Crystal record: MgGdFe4 (F-43m)

MgGdFe4 was modelled from MgGdNi4 (F-43m) by replacing Ni by Fe.

How was it computed?
VASP relaxed the cell in PBEsol, with PBE PAW potentials (Mg, Fe, Gd), a 500 eV cutoff, Gaussian smearing of 0.1 eV. A copy was also relaxed with the machine-learned potential PET-OMat-S.

Computing times, on virtual CPUs of a shared Intel Xeon server
Method | k-points | One run
PBEsol (VASP) | 9×9×9 | 2.2 min on 6 CPUs
PET-OMat-S | n/a | under 1 s on 1 CPU
One run is the wall time to compute the 6-atom cell from scratch, at fixed geometry with those k-points, plus any analysis of its bands, orbitals and charges, which differs between methods.

PBEsol: Without U the 4f levels lie too near the Fermi level. The density of states is a broadened average over interpolated bands, and can be 20% or more from the value at the Fermi level itself. Bulk MgGdFe4 was computed with parallel spins. At its relaxed geometry under PBEsol, the lower of two antiparallel starts ends about 50 meV per magnetic atom lower, so the moment, gap and stability given are not the ground state's.

What does the calculation predict?
Property | PBEsol | PET-OMat-S
Formation energy (eV/atom) | 0.028 | 0.029
Spin moment per atom (μB) | 2.40 | n/a
Volume per atom (Å³) | 14.32 | 15.03
Bulk modulus (GPa) | n/a | 58
Density of states at E_F (states/eV per atom) | 1.15 | n/a

It has no band gap in PBEsol, and the states at the Fermi level are mainly Fe d.

What is known of its stability?
At 0 K, PET-OMat-S finds no imaginary vibration in a supercell of 48 atoms. In PBEsol it is unstable against its elements.

Where are the atoms?
The crystal is cubic (F-43m). Its primitive cell in fractional coordinates:
a, b, c = 4.953, 4.953, 4.953 Å; α, β, γ = 60°, 60°, 60°
Mg 0.75 0.75 0.75
Fe 0.874 0.3753 0.3753
Fe 0.3753 0.3753 0.874
Fe 0.3753 0.3753 0.3753
Fe 0.3753 0.874 0.3753
Gd 0 0 0